Hf2AuCu (P4mm)

Hf2AuCu was built from Ti2AuCu (P4mm; itself made from TiCu by substitution) by replacing Ti by Hf.

PBEsol: plane-wave DFT (GPAW), gave the structure
PET-OMat-S: machine-learned potential, relaxed for itself

Computing times, on virtual CPUs of a shared server
Method | k-points | One run
PBEsol (GPAW) | 12×12×7 | 88 s on 2 CPUs
r2SCAN (VASP) | 12×12×7 | not given
PET-OMat-S | n/a | under 1 s on 1 CPU
One run is the wall time to compute the 4-atom cell from scratch, at fixed geometry with those k-points, plus any analysis of its bands, orbitals and charges, which differs between methods.

The density of states is a broadened average over interpolated bands, and can be 20% or more from the value at the Fermi level itself. The Fermi velocity is from interpolated bands, which at times puts it 10 to 20% too low.

Formation energy (eV/atom): PBEsol gives −0.377, PET-OMat-S gives −0.392
Volume per atom (Å³): PBEsol gives 17.73, PET-OMat-S gives 18.25
Bulk modulus (GPa): PET-OMat-S gives 133
Density of states at E_F (states/eV per atom): PBEsol gives 0.53
Mean Fermi velocity (10⁵ m/s): PBEsol gives 4.9

It has no band gap in PBEsol.

At 0 K, PET-OMat-S finds no imaginary vibration in a supercell of 16 atoms.

The crystal is tetragonal, P4mm (No. 99), with a = 3.354 Å, c = 6.303 Å. Its sites are Hf 1a (0, 0, 0.344), 1b (1/2, 1/2, 0.646); Cu 1b (1/2, 1/2, 0.117); Au 1a (0, 0, 0.893).